Crystal record: WBC (P-6m2)

This crystal was modelled from MoBC (P-6m2; itself made from MoB2 by substitution) by replacing Mo by W.

Method
We optimised the atoms and lattice with plane-wave LDA in GPAW, keeping the symmetry. For comparison we relaxed it with the machine-learned potential PET-OMat-S, r2SCAN (VASP) and PBEsol (VASP).

Computing times, on virtual CPUs of a shared server
Method | k-points | One run
LDA (GPAW) | 17×17×11 | 48 s on 2 CPUs
PBEsol (VASP) | 17×17×11 | not given
r2SCAN (VASP) | 17×17×11 | not given
PET-OMat-S | n/a | under 1 s on 1 CPU
One run is the wall time to compute the 3-atom cell from scratch, at fixed geometry with those k-points, plus any analysis of its bands, orbitals and charges, which differs between methods.

A machine-learned potential finds that this structure, once disturbed, distorts and gains at least 526 meV per atom. The density of states is a broadened average over interpolated bands, and can be 20% or more from the value at the Fermi level itself. The formation energy's elemental references include diamond-cubic C. The Fermi velocity is from interpolated bands, which at times puts it 10 to 20% too low.

Structure
data_WBC
_symmetry_space_group_name_H-M 'P-6m2'
_symmetry_Int_Tables_number 187
_cell_length_a 2.734
_cell_length_b 2.734
_cell_length_c 4.07
_cell_angle_alpha 90
_cell_angle_beta 90
_cell_angle_gamma 120
loop_
_atom_site_label
_atom_site_fract_x
_atom_site_fract_y
_atom_site_fract_z
B1 0.6667 0.3333 0.5
C1 0.3333 0.6667 0.5
W1 0 0 0

Stability
At 0 K, PET-OMat-S finds it unstable, with imaginary vibration at the zone centre (down to 252i cm⁻¹). In LDA it is unstable against its elements.

Properties
Formation energy (eV/atom): LDA gives 0.577, PET-OMat-S gives 0.624, PBEsol gives 0.581
Volume per atom (Å³): LDA gives 8.78, PET-OMat-S gives 9.50, r2SCAN gives 9.15, PBEsol gives 8.97
Density of states at E_F (states/eV per atom): LDA gives 0.52, r2SCAN gives 0.45, PBEsol gives 0.51
Mean Fermi velocity (10⁵ m/s): LDA gives 5.1, r2SCAN gives 5.8, PBEsol gives 5.2

It has no band gap in LDA, and the states at the Fermi level are mainly W d.